MgYZn2Hg (I-4m2)

MgYZn2Hg was built from MgLaZn2In (I-4m2) by replacing La by Y, then replacing In by Pb, then replacing Pb by Hg.

Our DFT code relaxed the cell in r2SCAN, with our DFT code's soft PAW datasets, plane waves to 500 eV, Gaussian smearing of 0.1 eV. A copy was also relaxed with the hybrid HSE06 (our DFT code), PBEsol (our DFT code) and the machine-learned potential MACE-MPA-0.

Computing times, on virtual CPUs of a shared AMD EPYC server
Method | k-points | One run
r2SCAN (our DFT code) | 10×10×10 | 66 s on 1 CPU
PBEsol (our DFT code) | 10×10×10 | 44 s on 1 CPU
SCAN (VASP) | 10×10×10 | not given
r2SCAN-L (VASP) | 10×10×10 | not given
HSEsol (our DFT code) | 8×8×8 | 66 s on 6 CPUs
HSE06 (our DFT code) | 8×8×8 | 52 s on 6 CPUs
MACE-MPA-0 | n/a | under 1 s on 1 CPU
One run is the wall time to compute the 5-atom cell from scratch, at fixed geometry with those k-points, plus any analysis of its bands, orbitals and charges, which differs between methods.

A machine-learned potential finds that this structure, once disturbed, distorts and gains at least 15 meV per atom. HSE06 tends to make a metal's bands too wide and its moments too large, so a GGA is often nearer to measurement. The density of states is a broadened average over interpolated bands, and can be 20% or more from the value at the Fermi level itself.

The crystal is tetragonal (I-4m2). Its primitive cell in POSCAR format:
MgYZn2Hg
1.0
2.0621 2.0621 5.9674
2.0621 -2.0621 5.9674
4.1242 0 0
Mg Zn Hg Y
1 2 1 1
Direct
0.25 0.25 0.25
0.3999 0.3999 0.6001
0.6001 0.6001 0.3999
0.75 0.75 0.75
0 0 0

At 0 K, r2SCAN finds no imaginary vibration at the zone centre, though PBEsol finds it unstable against strain.

Method | Formation energy (eV/atom) | Volume per atom (Å³) | Density of states at E_F (states/eV per atom) | Highest phonon at Γ (cm⁻¹)
r2SCAN | −0.330 | 20.30 | 0.53 | 245
HSE06 | −0.324 | 20.78 | 0.44 | 241
PBEsol | −0.326 | 19.87 | 0.57 | 250
MACE-MPA-0 | −0.276 | 21.02 | n/a | 233

It has no band gap in r2SCAN. It has none in HSEsol or HSE06 either.